Relaxed structures: NpSb

In NpSb, every Sb atom was replaced by P or As. Each began in the structure of NpSb, and the atoms and the lattice relaxed within its symmetry.

NpSb (P4/mmm), spin-polarized, relaxed in PBEsol (VASP):
{"group": "P4/mmm", "cell": {"a": 3.951, "c": 3.093}, "sites": [["Np", "1a", 0, 0, 0], ["Sb", "1d", 0.5, 0.5, 0.5]]}

NpSb (P4/mmm), spin-polarized, relaxed in rVV10 (our DFT code):
{"group": "P4/mmm", "cell": {"a": 4.023, "c": 3.318}, "sites": [["Np", "1a", 0, 0, 0], ["Sb", "1d", 0.5, 0.5, 0.5]]}

NpSb (P4/mmm), spin-polarized, relaxed in mBEEF (VASP):
{"group": "P4/mmm", "cell": {"a": 3.995, "c": 3.049}, "sites": [["Np", "1a", 0, 0, 0], ["Sb", "1d", 0.5, 0.5, 0.5]]}

NpSb (P4/mmm), spin-polarized, relaxed in r2SCAN (our DFT code) (doubtful: it relaxed to a cell whose proportions differ from the given one's by over 8%):
{"group": "P4/mmm", "cell": {"a": 3.996, "c": 3.478}, "sites": [["Np", "1a", 0, 0, 0], ["Sb", "1d", 0.5, 0.5, 0.5]]}

NpSb (P4/mmm), spin-polarized, relaxed in HSE06 (our DFT code) (doubtful: it relaxed to a cell whose proportions differ from the given one's by over 8%):
{"group": "P4/mmm", "cell": {"a": 4.003, "c": 3.492}, "sites": [["Np", "1a", 0, 0, 0], ["Sb", "1d", 0.5, 0.5, 0.5]]}

NpP (Pm-3m), spin-polarized, unstable to distortion according to a learned potential, relaxed in rVV10 (our DFT code):
{"group": "Pm-3m", "cell": {"a": 3.429}, "sites": [["Np", "1a", 0, 0, 0], ["P", "1b", 0.5, 0.5, 0.5]]}

NpP (Pm-3m), spin-polarized, unstable to distortion according to a learned potential, relaxed in mBEEF (VASP):
{"group": "Pm-3m", "cell": {"a": 3.343}, "sites": [["Np", "1a", 0, 0, 0], ["P", "1b", 0.5, 0.5, 0.5]]}

NpP (Pm-3m), spin-polarized, unstable to distortion according to a learned potential, relaxed in r2SCAN (our DFT code):
{"group": "Pm-3m", "cell": {"a": 3.468}, "sites": [["Np", "1a", 0, 0, 0], ["P", "1b", 0.5, 0.5, 0.5]]}

NpP (Pm-3m), spin-polarized, unstable to distortion according to a learned potential, relaxed in HSE06 (our DFT code):
{"group": "Pm-3m", "cell": {"a": 3.485}, "sites": [["Np", "1a", 0, 0, 0], ["P", "1b", 0.5, 0.5, 0.5]]}

NpAs (Pm-3m), spin-polarized, relaxed in rVV10 (our DFT code):
{"group": "Pm-3m", "cell": {"a": 3.549}, "sites": [["As", "1b", 0.5, 0.5, 0.5], ["Np", "1a", 0, 0, 0]]}

NpAs (Pm-3m), spin-polarized, relaxed in mBEEF (VASP):
{"group": "Pm-3m", "cell": {"a": 3.439}, "sites": [["As", "1b", 0.5, 0.5, 0.5], ["Np", "1a", 0, 0, 0]]}

NpAs (Pm-3m), spin-polarized, relaxed in r2SCAN (our DFT code):
{"group": "Pm-3m", "cell": {"a": 3.584}, "sites": [["As", "1b", 0.5, 0.5, 0.5], ["Np", "1a", 0, 0, 0]]}

NpAs (Pm-3m), spin-polarized, relaxed in HSE06 (our DFT code):
{"group": "Pm-3m", "cell": {"a": 3.596}, "sites": [["As", "1b", 0.5, 0.5, 0.5], ["Np", "1a", 0, 0, 0]]}
